Relaxed structures: ReB2

In ReB2, one B atom in 16 was replaced by P or Se. All runs used one cell of 24 atoms, in which the atoms and the lattice relaxed.

ReB2 (P63/mmc), relaxed in r2SCAN:
{"group": "P6_3/mmc", "cell": {"a": 2.904, "c": 7.458}, "sites": [["B", "4f", "1/3", "2/3", 0.0481], ["Re", "2d", "1/3", "2/3", 0.75]]}

P substituting for B in ReB2 (P63/mmc), 1 in 16, relaxed in r2SCAN:
{"group": "P3m1", "cell": {"a": 5.874, "c": 7.505}, "sites": [["B", "1a", 0, 0, 0.0488], ["B", "1b", "1/3", "2/3", 0.5493], ["B", "1b", "1/3", "2/3", 0.9514], ["B", "3d", 0.0019, 0.501, 0.4513], ["B", "3d", 0.002, 0.501, 0.0469], ["B", "3d", 0.3343, 0.1672, 0.9504], ["B", "3d", 0.3547, 0.1774, 0.5549], ["P", "1a", 0, 0, 0.4455], ["Re", "1a", 0, 0, 0.7534], ["Re", "1b", "1/3", "2/3", 0.2492], ["Re", "3d", 0.0008, 0.5004, 0.7514], ["Re", "3d", 0.345, 0.1725, 0.2459]]}

P substituting for B in ReB2 (P63/mmc), 1 in 16, relaxed in PBE:
{"group": "P3m1", "cell": {"a": 5.89, "c": 7.541}, "sites": [["B", "1a", 0, 0, 0.0486], ["B", "1b", "1/3", "2/3", 0.5488], ["B", "1b", "1/3", "2/3", 0.9518], ["B", "3d", 0.002, 0.501, 0.4517], ["B", "3d", 0.0021, 0.501, 0.0465], ["B", "3d", 0.3343, 0.1672, 0.9508], ["B", "3d", 0.3554, 0.1777, 0.5545], ["P", "1a", 0, 0, 0.4461], ["Re", "1a", 0, 0, 0.7539], ["Re", "1b", "1/3", "2/3", 0.2492], ["Re", "3d", 0.0008, 0.5004, 0.7514], ["Re", "3d", 0.3452, 0.1726, 0.2457]]}

Se substituting for B in ReB2 (P63/mmc), 1 in 16, relaxed in r2SCAN:
{"group": "P3m1", "cell": {"a": 5.918, "c": 7.543}, "sites": [["B", "1a", 0, 0, 0.0523], ["B", "1b", "1/3", "2/3", 0.5488], ["B", "1b", "1/3", "2/3", 0.9516], ["B", "3d", 0.0022, 0.5011, 0.0463], ["B", "3d", 0.0027, 0.5013, 0.451], ["B", "3d", 0.3331, 0.1665, 0.949], ["B", "3d", 0.3719, 0.186, 0.5583], ["Re", "1a", 0, 0, 0.7595], ["Re", "1b", "1/3", "2/3", 0.2483], ["Re", "3d", 0.0023, 0.5012, 0.7522], ["Re", "3d", 0.3538, 0.1769, 0.2419], ["Se", "1a", 0, 0, 0.4434]]}

Se substituting for B in ReB2 (P63/mmc), 1 in 16, relaxed in PBE:
{"group": "P3m1", "cell": {"a": 5.934, "c": 7.581}, "sites": [["B", "1a", 0, 0, 0.0519], ["B", "1b", "1/3", "2/3", 0.5484], ["B", "1b", "1/3", "2/3", 0.952], ["B", "3d", 0.0024, 0.5012, 0.0458], ["B", "3d", 0.0029, 0.5014, 0.4514], ["B", "3d", 0.3332, 0.1666, 0.9495], ["B", "3d", 0.3731, 0.1865, 0.5579], ["Re", "1a", 0, 0, 0.76], ["Re", "1b", "1/3", "2/3", 0.2482], ["Re", "3d", 0.0023, 0.5011, 0.7523], ["Re", "3d", 0.3538, 0.1769, 0.2416], ["Se", "1a", 0, 0, 0.444]]}
